Crystal record: ScTiCu4GeAl (P4/mmm)

This crystal was derived from ScTiCu4GaAl (P4/mmm) by replacing Ga by Ge.

The geometry is from r2SCAN (our DFT code, 500 eV cutoff) under symmetry constraints. Values from PBEsol (our DFT code) and the machine-learned potential PET-OMAD-S follow a separate relaxation.

Computing times, on virtual CPUs of a shared AMD EPYC server
Method | k-points | One run
r2SCAN (our DFT code) | 9×9×6 | 56 s on 1 CPU
PBEsol (our DFT code) | 9×9×6 | 29 s on 1 CPU
rMS-RPBEl (VASP) | 9×9×6 | not given
HSE06 (our DFT code) | 7×7×5 | 51 s on 4 CPUs
HISS (our DFT code) | 7×7×5 | 60 s on 4 CPUs
PET-OMAD-S | n/a | under 1 s on 1 CPU
PBEsol+DMFT (w2dynamics) | 10×10×6 | not given
One run is the wall time to compute the 8-atom cell from scratch, at fixed geometry with those k-points, plus any analysis of its bands, orbitals and charges, which differs between methods. DMFT's k-points and times are for primitive cells, which can have fewer atoms, and one run covers its bands and all the iterations of its loop.

The density of states is a broadened average over interpolated bands, and can be 20% or more from the value at the Fermi level itself.

Formation energy (eV/atom): r2SCAN gives −0.319, PBEsol gives −0.329, PET-OMAD-S gives −0.326
Volume per atom (Å³): r2SCAN gives 13.93, PBEsol gives 13.72, PET-OMAD-S gives 13.75
Bulk modulus (GPa): PBEsol gives 133, PET-OMAD-S gives 118
Density of states at E_F (states/eV per atom): r2SCAN gives 0.33, PBEsol gives 0.35
Shear modulus (GPa): PBEsol gives 48, PET-OMAD-S gives 34
Debye temperature from elasticity (K): PBEsol gives 371, PET-OMAD-S gives 316
Highest phonon at Γ (cm⁻¹): PBEsol gives 314, PET-OMAD-S gives 311

It has no band gap in r2SCAN. It has none in HSE06 or HISS either. LAK in the program VASP has no result, as its relaxation didn't settle in 14 steps. Dynamical mean-field theory (PBEsol+DMFT in w2dynamics; U = 3.7 eV and J = 0.57 eV on Ti d) describes the paramagnet at 600 K. Such results depend on U and J. The paramagnet is a Fermi liquid. It has a mass enhancement of 1.1 and no large unscreened d moment.

At 0 K, PBEsol finds an imaginary vibration in a supercell of 144 atoms, which may only come from too few k-points, though PBEsol in the program VASP finds no imaginary vibration at the zone centre.

The crystal is tetragonal (P4/mmm). Its primitive cell in fractional coordinates:
a, b, c = 4.24, 4.24, 6.198 Å; α, β, γ = 90°, 90°, 90°
Al 0 0 0.5
Sc 0 0 0
Ti 0.5 0.5 0.5
Cu 0 0.5 0.2642
Cu 0 0.5 0.7358
Cu 0.5 0 0.2642
Cu 0.5 0 0.7358
Ge 0.5 0.5 0